Relaxed structures: H2FeO2

Biaxial strain was applied to a sheet of H2FeO2 in its plane. Positive strain is tensile. Only the atoms relaxed in the strained cells.

A sheet of H2FeO2, spin-polarized, relaxed in r2SCAN (VASP):
5
Lattice="-3.2295 0 0 1.6147 -2.7968 0 0 0 17.1421" pbc="T T F"
H 0 -1.865 6.587
O 0 -1.865 7.548
Fe 0 0 8.571
O -1.615 -0.932 9.594
H -1.615 -0.932 10.555

A sheet of H2FeO2, spin-polarized, relaxed in WC (GPAW):
5
Lattice="-3.102 0 0 1.551 -2.6864 0 0 0 17.1421" pbc="T T F"
H 0 -1.791 6.494
O 0 -1.791 7.465
Fe 0 0 8.571
O -1.551 -0.895 9.677
H -1.551 -0.895 10.649

A sheet of H2FeO2, spin-polarized, relaxed in LDA (SIESTA):
5
Lattice="-3.0042 0 0 1.5021 -2.6017 0 0 0 17.1421" pbc="T T F"
H 0 -1.734 6.474
O 0 -1.734 7.456
Fe 0 0 8.571
O -1.502 -0.867 9.686
H -1.502 -0.867 10.668

A sheet of H2FeO2, -1% biaxial strain in its plane, spin-polarized, relaxed in r2SCAN (VASP):
5
Lattice="-3.1964 0 0 1.5982 -2.7681 0 0 0 17.1421" pbc="T T F"
H 0 -1.845 6.569
O 0 -1.845 7.531
Fe 0 0 8.571
O -1.598 -0.923 9.612
H -1.598 -0.923 10.573

A sheet of H2FeO2, -1% biaxial strain in its plane, spin-polarized, relaxed in PBEsol (VASP):
5
Lattice="-3.0454 0 0 1.5227 -2.6374 0 0 0 17.1421" pbc="T T F"
H 0 -1.758 6.471
O 0 -1.758 7.445
Fe 0 0 8.571
O -1.523 -0.879 9.697
H -1.523 -0.879 10.671

A sheet of H2FeO2, -1% biaxial strain in its plane, spin-polarized, relaxed in LDA (SIESTA):
5
Lattice="-2.9755 0 0 1.4877 -2.5769 0 0 0 17.1421" pbc="T T F"
H 0 -1.718 6.46
O 0 -1.718 7.442
Fe 0 0 8.571
O -1.488 -0.859 9.7
H -1.488 -0.859 10.682

A sheet of H2FeO2, -0.5% biaxial strain in its plane, spin-polarized, relaxed in r2SCAN (VASP):
5
Lattice="-3.2125 0 0 1.6062 -2.7821 0 0 0 17.1421" pbc="T T F"
H 0 -1.855 6.578
O 0 -1.855 7.539
Fe 0 0 8.571
O -1.606 -0.927 9.603
H -1.606 -0.927 10.564

A sheet of H2FeO2, -0.5% biaxial strain in its plane, spin-polarized, relaxed in PBEsol (VASP):
5
Lattice="-3.0608 0 0 1.5304 -2.6507 0 0 0 17.1421" pbc="T T F"
H 0 -1.767 6.479
O 0 -1.767 7.453
Fe 0 0 8.571
O -1.53 -0.884 9.689
H -1.53 -0.884 10.664

A sheet of H2FeO2, -0.5% biaxial strain in its plane, spin-polarized, relaxed in LDA (SIESTA):
5
Lattice="-2.9905 0 0 1.4953 -2.5899 0 0 0 17.1421" pbc="T T F"
H 0 -1.727 6.467
O 0 -1.727 7.449
Fe 0 0 8.571
O -1.495 -0.863 9.693
H -1.495 -0.863 10.675

A sheet of H2FeO2, +0.5% biaxial strain in its plane, spin-polarized, relaxed in r2SCAN (VASP):
5
Lattice="-3.2448 0 0 1.6224 -2.8101 0 0 0 17.1421" pbc="T T F"
H 0 -1.873 6.594
O 0 -1.873 7.555
Fe 0 0 8.571
O -1.622 -0.937 9.587
H -1.622 -0.937 10.548

A sheet of H2FeO2, +0.5% biaxial strain in its plane, spin-polarized, relaxed in PBEsol (VASP):
5
Lattice="-3.0916 0 0 1.5458 -2.6774 0 0 0 17.1421" pbc="T T F"
H 0 -1.785 6.494
O 0 -1.785 7.468
Fe 0 0 8.571
O -1.546 -0.892 9.674
H -1.546 -0.892 10.648

A sheet of H2FeO2, +0.5% biaxial strain in its plane, spin-polarized, relaxed in LDA (SIESTA):
5
Lattice="-3.0206 0 0 1.5103 -2.6159 0 0 0 17.1421" pbc="T T F"
H 0 -1.744 6.483
O 0 -1.744 7.464
Fe 0 0 8.571
O -1.51 -0.872 9.678
H -1.51 -0.872 10.66

A sheet of H2FeO2, +1% biaxial strain in its plane, spin-polarized, relaxed in r2SCAN (VASP):
5
Lattice="-3.2609 0 0 1.6305 -2.824 0 0 0 17.1421" pbc="T T F"
H 0 -1.883 6.602
O 0 -1.883 7.564
Fe 0 0 8.571
O -1.63 -0.941 9.578
H -1.63 -0.941 10.54

A sheet of H2FeO2, +1% biaxial strain in its plane, spin-polarized, relaxed in PBEsol (VASP):
5
Lattice="-3.1069 0 0 1.5535 -2.6907 0 0 0 17.1421" pbc="T T F"
H 0 -1.794 6.502
O 0 -1.794 7.476
Fe 0 0 8.571
O -1.553 -0.897 9.666
H -1.553 -0.897 10.64

A sheet of H2FeO2, +1% biaxial strain in its plane, spin-polarized, relaxed in WC (GPAW):
5
Lattice="-3.1331 0 0 1.5665 -2.7133 0 0 0 17.1421" pbc="T T F"
H 0 -1.809 6.51
O 0 -1.809 7.481
Fe 0 0 8.571
O -1.567 -0.904 9.661
H -1.567 -0.904 10.632

A sheet of H2FeO2, +1% biaxial strain in its plane, spin-polarized, relaxed in LDA (SIESTA):
5
Lattice="-3.0356 0 0 1.5178 -2.6289 0 0 0 17.1421" pbc="T T F"
H 0 -1.753 6.49
O 0 -1.753 7.472
Fe 0 0 8.571
O -1.518 -0.876 9.67
H -1.518 -0.876 10.652
